Relaxed structures: GeSe

In GeSe, one Se atom in 16 was replaced by Sn or Bi. All runs used one cell of 32 atoms, in which the atoms and the lattice relaxed.

GeSe (Pnma), relaxed in LDA (CP2K):
{"group": "Pnma", "cell": {"a": 10.671, "b": 3.813, "c": 4.282}, "sites": [["Ge", "4c", 0.1201, 0.75, 0.1092], ["Se", "4c", 0.1444, 0.25, 0.5031]]}

Sn substituting for Se in GeSe (Pnma), 1 in 16, relaxed in r2SCAN+rVV10 (our DFT code):
32
Lattice="0.104 0 -9.0713 0.052 -7.6202 -4.5356 -11.0283 0 0.1292" pbc="T T T"
Ge -9.737 -6.668 -12.783
Ge -3.98 -6.668 -11.856
Se -1.53 -6.668 -11.212
Se -9.403 -4.702 -11.217
Ge -6.943 -4.846 -10.823
Ge -1.234 -0.931 -9.585
Ge -1.299 -4.735 -9.532
Se -7.043 -6.668 -9.088
Se -7 -2.948 -9.074
Se -3.794 -4.755 -9.009
Se -3.738 -0.935 -9.005
Ge -9.514 -2.918 -8.459
Ge -9.512 -6.668 -8.419
Ge -4.032 -6.668 -7.308
Ge -4.071 -2.869 -7.304
Se -1.525 -6.668 -6.756
Se -9.164 -4.789 -6.745
Se -1.557 -2.867 -6.726
Se -9.455 -1.013 -6.682
Ge -6.995 -0.869 -6.287
Ge -6.613 -4.636 -6.153
Ge -1.286 -4.784 -5.049
Ge -1.351 -0.981 -4.997
Sn -7.209 -6.668 -4.455
Se -3.79 -4.781 -4.469
Se -7.052 -2.767 -4.538
Se -3.846 -0.96 -4.473
Ge -9.566 -2.797 -3.923
Ge -4.123 -2.847 -2.768
Se -1.609 -2.848 -2.191
Se -9.216 -0.926 -2.209
Ge -6.665 -1.079 -1.618

Sn substituting for Se in GeSe (Pnma), 1 in 16, relaxed in rVV10 (our DFT code):
32
Lattice="0.1235 0 -9.0802 0.0618 -7.8786 -4.5401 -11.284 0 0.1502" pbc="T T T"
Ge -9.937 -6.894 -12.716
Ge -4.062 -6.894 -11.936
Se -1.535 -6.894 -11.323
Se -9.597 -4.866 -11.116
Ge -7.06 -5.005 -10.719
Ge -1.329 -4.901 -9.596
Se -3.902 -4.919 -9.129
Se -3.832 -0.975 -9.099
Se -7.187 -6.894 -8.95
Se -7.128 -3.03 -8.959
Ge -9.72 -3.01 -8.382
Ge -9.737 -6.894 -8.341
Ge -4.11 -6.894 -7.383
Ge -4.123 -2.974 -7.363
Se -1.53 -6.894 -6.848
Se -1.531 -2.969 -6.826
Se -9.404 -4.953 -6.627
Se -9.659 -1.043 -6.576
Ge -7.122 -0.904 -6.179
Ge -6.757 -4.771 -6.119
Ge -1.308 -4.944 -5.102
Ge -1.391 -1.008 -5.056
Se -3.894 -4.934 -4.559
Se -3.963 -0.99 -4.589
Sn -7.354 -6.894 -4.431
Se -7.19 -2.879 -4.419
Ge -9.782 -2.898 -3.842
Ge -4.185 -2.935 -2.823
Se -1.593 -2.94 -2.286
Se -9.466 -0.956 -2.087
Ge -6.818 -1.138 -1.579
Ge -1.37 -0.965 -0.562

Sn substituting for Se in GeSe (Pnma), 1 in 16, relaxed in LDA (CP2K):
32
Lattice="0.108 0 -8.5642 0.054 -7.6201 -4.2821 -10.7069 0 0.1306" pbc="T T T"
Ge -9.496 -6.668 -12.049
Ge -3.909 -6.668 -11.214
Se -1.423 -6.668 -10.682
Se -9.124 -4.705 -10.481
Ge -6.643 -4.836 -10.171
Ge -1.112 -0.93 -9.059
Ge -1.213 -4.735 -8.999
Se -3.736 -4.763 -8.621
Se -3.649 -0.941 -8.583
Se -6.799 -6.668 -8.453
Se -6.759 -2.907 -8.462
Ge -9.31 -2.898 -7.963
Ge -9.306 -6.668 -7.939
Ge -3.976 -6.668 -6.906
Ge -4.004 -2.885 -6.901
Se -1.438 -6.668 -6.478
Se -1.443 -2.874 -6.445
Se -8.963 -4.785 -6.273
Se -9.178 -1.01 -6.199
Ge -6.697 -0.879 -5.889
Ge -6.387 -4.652 -5.818
Ge -1.166 -4.785 -4.777
Ge -1.267 -0.981 -4.717
Se -3.703 -4.774 -4.301
Se -3.79 -0.952 -4.339
Se -6.813 -2.808 -4.18
Sn -6.924 -6.668 -4.124
Ge -9.364 -2.817 -3.681
Ge -4.058 -2.83 -2.619
Se -1.497 -2.841 -2.163
Se -9.017 -0.93 -1.991
Ge -6.441 -1.063 -1.536

Bi substituting for Se in GeSe (Pnma), 1 in 16, relaxed in r2SCAN+rVV10 (our DFT code):
32
Lattice="0.0458 0 -9.2275 0.0229 -7.6045 -4.6138 -10.9402 0 0.0587" pbc="T T T"
Ge -9.721 -6.654 -13.059
Ge -4.044 -6.654 -12.074
Se -9.343 -4.707 -11.473
Se -1.559 -6.654 -11.41
Ge -6.851 -4.765 -10.985
Ge -1.307 -4.732 -9.729
Se -7.029 -6.654 -9.3
Se -7.063 -2.874 -9.276
Se -3.802 -4.742 -9.146
Se -3.747 -0.937 -9.144
Ge -9.503 -6.654 -8.677
Ge -9.551 -2.856 -8.649
Ge -4.073 -6.654 -7.46
Ge -4.085 -2.856 -7.445
Se -9.226 -4.761 -6.989
Se -1.572 -6.654 -6.874
Se -9.366 -0.996 -6.859
Se -1.582 -2.862 -6.831
Ge -6.731 -4.622 -6.41
Ge -6.874 -0.938 -6.371
Ge -1.282 -4.783 -5.168
Ge -1.33 -0.971 -5.116
Se -7.086 -2.83 -4.662
Bi -7.026 -6.654 -4.54
Se -3.77 -4.766 -4.53
Se -3.825 -0.962 -4.532
Ge -9.574 -2.847 -4.035
Ge -4.108 -2.847 -2.831
Se -9.249 -0.942 -2.376
Se -1.605 -2.842 -2.218
Ge -6.754 -1.081 -1.796
Ge -1.305 -0.92 -0.555

Bi substituting for Se in GeSe (Pnma), 1 in 16, relaxed in rVV10 (our DFT code):
32
Lattice="0.0576 0 -9.1629 0.0288 -7.8941 -4.5814 -11.2254 0 0.0708" pbc="T T T"
Ge -9.99 -6.907 -12.841
Ge -4.129 -6.907 -12.078
Se -1.558 -6.907 -11.449
Se -9.583 -4.878 -11.256
Ge -7.013 -4.954 -10.817
Ge -1.353 -4.911 -9.722
Se -3.928 -4.929 -9.209
Se -3.873 -0.98 -9.195
Se -7.173 -6.907 -9.093
Se -7.197 -2.971 -9.086
Ge -9.726 -6.907 -8.536
Ge -9.764 -2.969 -8.518
Ge -4.159 -6.907 -7.471
Ge -4.164 -2.973 -7.459
Se -1.582 -6.907 -6.927
Se -1.584 -2.974 -6.897
Se -9.483 -4.941 -6.815
Se -9.612 -1.043 -6.675
Ge -6.903 -4.795 -6.309
Ge -7.042 -0.967 -6.235
Ge -1.331 -4.955 -5.187
Ge -1.382 -1.01 -5.14
Se -3.902 -4.941 -4.613
Se -3.957 -0.992 -4.627
Se -7.225 -2.95 -4.505
Bi -7.21 -6.907 -4.419
Ge -9.793 -2.952 -3.937
Ge -4.193 -2.947 -2.878
Se -1.613 -2.946 -2.316
Se -9.511 -0.979 -2.233
Ge -6.932 -1.126 -1.728
Ge -1.36 -0.965 -0.605

Bi substituting for Se in GeSe (Pnma), 1 in 16, relaxed in LDA (CP2K):
32
Lattice="0.0473 0 -8.6923 0.0236 -7.6358 -4.3462 -10.6273 0 0.0586" pbc="T T T"
Ge -9.617 -6.681 -12.203
Ge -3.997 -6.681 -11.417
Se -1.463 -6.681 -10.811
Se -9.09 -4.703 -10.69
Ge -6.568 -4.778 -10.331
Ge -1.21 -4.738 -9.147
Se -6.766 -6.681 -8.659
Se -3.731 -4.765 -8.712
Se -3.668 -0.945 -8.706
Se -6.802 -2.861 -8.645
Ge -9.263 -6.681 -8.191
Ge -9.322 -2.864 -8.151
Ge -4.01 -6.681 -7.021
Ge -4.028 -2.877 -7.017
Se -1.479 -6.681 -6.577
Se -9.001 -4.779 -6.513
Se -1.488 -2.878 -6.523
Se -9.113 -1.024 -6.344
Ge -6.489 -4.656 -6.048
Ge -6.592 -0.949 -5.984
Ge -1.179 -4.799 -4.883
Ge -1.234 -0.989 -4.8
Se -3.692 -4.782 -4.36
Se -3.755 -0.962 -4.366
Se -6.826 -2.866 -4.298
Bi -6.869 -6.681 -4.223
Ge -9.346 -2.863 -3.805
Ge -4.052 -2.849 -2.67
Se -1.512 -2.849 -2.177
Se -9.024 -0.947 -2.167
Ge -6.513 -1.071 -1.702
Ge -1.203 -0.927 -0.537
